Relaxed structures: CuCd2InSe4

In CuCd2InSe4, every Cu atom was replaced by Ag or Au. Each began in the structure of CuCd2InSe4, and the atoms and the lattice relaxed within its symmetry.

CuCd2InSe4 (Cm), relaxed in r2SCAN (VASP):
{"group": "Cm", "cell": {"a": 15.686, "b": 4.223, "c": 7.298, "beta": 117.72}, "sites": [["Cd", "2a", 0.2461, 0.5, 0.074], ["Cd", "2a", 0.2492, 0, 0.6061], ["Cu", "2a", 0.0018, 0, 0.9971], ["In", "2a", 0.0017, 0.5, 0.5241], ["Se", "2a", 0.056, 0, 0.3794], ["Se", "2a", 0.0563, 0.5, 0.9194], ["Se", "2a", 0.3134, 0, 0.3247], ["Se", "2a", 0.3262, 0.5, 0.8324]]}

CuCd2InSe4 (Cm), relaxed in PBEsol (Quantum ESPRESSO):
{"group": "Cm", "cell": {"a": 15.521, "b": 4.182, "c": 7.221, "beta": 117.67}, "sites": [["Cd", "2a", 0.2463, 0.5, 0.0731], ["Cd", "2a", 0.2482, 0, 0.6056], ["Cu", "2a", 0.0026, 0, 0.999], ["In", "2a", 0.0017, 0.5, 0.5248], ["Se", "2a", 0.0558, 0, 0.3761], ["Se", "2a", 0.0563, 0.5, 0.9232], ["Se", "2a", 0.3122, 0, 0.3233], ["Se", "2a", 0.3274, 0.5, 0.8321]]}

CuCd2InSe4 (Cm), relaxed in SOGGA (VASP):
{"group": "Cm", "cell": {"a": 15.489, "b": 4.177, "c": 7.208, "beta": 117.68}, "sites": [["Cd", "2a", 0.2466, 0.5, 0.0728], ["Cd", "2a", 0.2479, 0, 0.6057], ["Cu", "2a", 0.0028, 0, 0.9989], ["In", "2a", 0.0016, 0.5, 0.5253], ["Se", "2a", 0.0555, 0, 0.3758], ["Se", "2a", 0.0565, 0.5, 0.9238], ["Se", "2a", 0.312, 0, 0.3233], ["Se", "2a", 0.3277, 0.5, 0.8318]]}

CuCd2InSe4 (Cm), relaxed in PBEsol+D3(BJ) (GPAW):
{"group": "Cm", "cell": {"a": 15.364, "b": 4.139, "c": 7.136, "beta": 117.66}, "sites": [["Cd", "2a", 0.2463, 0, 0.6042], ["Cd", "2a", 0.2478, 0.5, 0.0732], ["Cu", "2a", 0.0029, 0, 0.9981], ["In", "2a", 0.0015, 0.5, 0.5265], ["Se", "2a", 0.0549, 0, 0.3757], ["Se", "2a", 0.0582, 0.5, 0.9263], ["Se", "2a", 0.3117, 0, 0.3237], ["Se", "2a", 0.3274, 0.5, 0.8295]]}

CuCd2InSe4 (Cm), relaxed in vdW-DF-C09 (SIESTA):
{"group": "Cm", "cell": {"a": 15.641, "b": 4.229, "c": 7.274, "beta": 117.71}, "sites": [["Cd", "2a", 0.2454, 0, 0.6052], ["Cd", "2a", 0.2497, 0.5, 0.0747], ["Cu", "2a", 0.0034, 0, 0.9953], ["In", "2a", 0.0009, 0.5, 0.5272], ["Se", "2a", 0.0537, 0, 0.3757], ["Se", "2a", 0.0597, 0.5, 0.9273], ["Se", "2a", 0.3109, 0, 0.3243], ["Se", "2a", 0.327, 0.5, 0.8275]]}

AgCd2InSe4 (Cm), relaxed in SOGGA (VASP):
{"group": "Cm", "cell": {"a": 15.644, "b": 4.272, "c": 7.381, "beta": 117.04}, "sites": [["Ag", "2a", 0.4988, 0.5, 0.0077], ["Cd", "2a", 0.2425, 0, 0.8918], ["Cd", "2a", 0.2567, 0.5, 0.4288], ["In", "2a", 0.0031, 0.5, 0.473], ["Se", "2a", 0.0516, 0, 0.7129], ["Se", "2a", 0.0691, 0.5, 0.2144], ["Se", "2a", 0.3142, 0.5, 0.816], ["Se", "2a", 0.3147, 0, 0.2994]]}

AgCd2InSe4 (Cm), relaxed in vdW-DF-C09 (SIESTA):
{"group": "Cm", "cell": {"a": 15.699, "b": 4.307, "c": 7.404, "beta": 116.08}, "sites": [["Ag", "2a", 0.4944, 0.5, 0.018], ["Cd", "2a", 0.2357, 0, 0.8875], ["Cd", "2a", 0.2637, 0.5, 0.4348], ["In", "2a", 0.0057, 0.5, 0.4678], ["Se", "2a", 0.0463, 0, 0.7084], ["Se", "2a", 0.0769, 0.5, 0.2138], ["Se", "2a", 0.3109, 0.5, 0.8176], ["Se", "2a", 0.3172, 0, 0.2961]]}

AuCd2InSe4 (Cm), relaxed in PBEsol (Quantum ESPRESSO):
{"group": "Cm", "cell": {"a": 15.623, "b": 4.283, "c": 7.363, "beta": 117.05}, "sites": [["Au", "2a", 0.4918, 0.5, 0.0353], ["Cd", "2a", 0.2383, 0, 0.8825], ["Cd", "2a", 0.2627, 0.5, 0.4225], ["In", "2a", 0.0073, 0.5, 0.4757], ["Se", "2a", 0.0479, 0, 0.7159], ["Se", "2a", 0.0723, 0.5, 0.2106], ["Se", "2a", 0.3125, 0.5, 0.8092], ["Se", "2a", 0.3178, 0, 0.2924]]}

AuCd2InSe4 (Cm), relaxed in SOGGA (VASP):
{"group": "Cm", "cell": {"a": 15.573, "b": 4.274, "c": 7.344, "beta": 117.07}, "sites": [["Au", "2a", 0.4914, 0.5, 0.0388], ["Cd", "2a", 0.2372, 0, 0.8809], ["Cd", "2a", 0.264, 0.5, 0.4236], ["In", "2a", 0.0078, 0.5, 0.4746], ["Se", "2a", 0.0467, 0, 0.7152], ["Se", "2a", 0.0732, 0.5, 0.2098], ["Se", "2a", 0.3125, 0.5, 0.8099], ["Se", "2a", 0.3179, 0, 0.2912]]}

AuCd2InSe4 (Cm), relaxed in PBEsol+D3(BJ) (GPAW):
{"group": "Cm", "cell": {"a": 15.397, "b": 4.238, "c": 7.227, "beta": 116.5}, "sites": [["Au", "2a", 0.4897, 0.5, 0.0371], ["Cd", "2a", 0.2336, 0, 0.8823], ["Cd", "2a", 0.2673, 0.5, 0.4285], ["In", "2a", 0.009, 0.5, 0.4707], ["Se", "2a", 0.0442, 0, 0.7122], ["Se", "2a", 0.0776, 0.5, 0.208], ["Se", "2a", 0.31, 0.5, 0.8129], ["Se", "2a", 0.3192, 0, 0.2924]]}

AuCd2InSe4 (Cm), relaxed in vdW-DF-C09 (SIESTA):
{"group": "Cm", "cell": {"a": 15.659, "b": 4.287, "c": 7.353, "beta": 115.97}, "sites": [["Au", "2a", 0.4846, 0.5, 0.0482], ["Cd", "2a", 0.2294, 0, 0.8823], ["Cd", "2a", 0.2723, 0.5, 0.4345], ["In", "2a", 0.0112, 0.5, 0.4633], ["Se", "2a", 0.0409, 0, 0.7055], ["Se", "2a", 0.0828, 0.5, 0.2051], ["Se", "2a", 0.3078, 0.5, 0.8142], ["Se", "2a", 0.3217, 0, 0.2909]]}
